CsGaSe2 (C2/c)

The starting structure is a calculated one from the Alexandria database (agm003066127).

Method
r2SCAN: meta-GGA DFT (our DFT code), gave the structure
HSE06: hybrid DFT (our DFT code), at the r2SCAN geometry
PBEsol: plane-wave DFT (our DFT code), relaxed for itself

Computing times, on virtual CPUs of a shared AMD EPYC server
Method | k-points | One run
r2SCAN (our DFT code) | 5×4×4 | 76 s on 1 CPU
PBEsol (our DFT code) | 5×4×4 | 36 s on 1 CPU
r2SCAN+D3(BJ) (GPAW) | 5×4×4 | not given
DD-r2SCANH (our DFT code) | 3×2×2 | 73 s on 1 CPU
HSE06 (our DFT code) | 3×2×2 | 47 s on 1 CPU
One run is the wall time to compute the 8-atom cell from scratch, at fixed geometry with those k-points, plus any analysis of its bands, orbitals and charges, which differs between methods. One run of DD-r2SCANH (our DFT code) leaves out the run for its permittivity. Semilocal runs correct the energies, forces and stresses of HSE06 (our DFT code) for a coarse k-mesh, and a single run's time leaves them out.

The HSE06 k-mesh is coarse, which can put its gap about 0.05 eV off.

Properties
Property | r2SCAN | HSE06 | PBEsol
Band gap (eV) | 2.96 | 3.51 | 2.46
Formation energy (eV/atom) | −1.166 | n/a | −0.973
Volume per atom (Å³) | 34.99 | n/a | 33.27
Mean static permittivity | 8.2 | n/a | 9.3
Bulk modulus (GPa) | n/a | n/a | 14
Harmonic-mean hole mass (m_e) | 1.54 | 1.39 | 1.25

In r2SCAN the valence edge is mainly Se p; the conduction edge is mainly Ga s and Se p. The hybrid DD-r2SCANH in our DFT code disagrees on the band gap, giving 4.49 eV. mBEEF in the program VASP has no result, as its relaxation didn't settle in 14 steps.

Stability
At 0 K, r2SCAN finds no imaginary vibration at the zone centre, though local-orbital PBEsol in the program CP2K finds it unstable against strain.

Structure
data_CsGaSe2
_symmetry_space_group_name_H-M 'C2/c'
_symmetry_Int_Tables_number 15
_cell_length_a 7.758
_cell_length_b 12.694
_cell_length_c 6.196
_cell_angle_alpha 90
_cell_angle_beta 113.46
_cell_angle_gamma 90
loop_
_atom_site_label
_atom_site_fract_x
_atom_site_fract_y
_atom_site_fract_z
Ga1 0 0.003 0.75
Se1 0.1835 0.1041 0.0968
Cs1 0 0.3596 0.25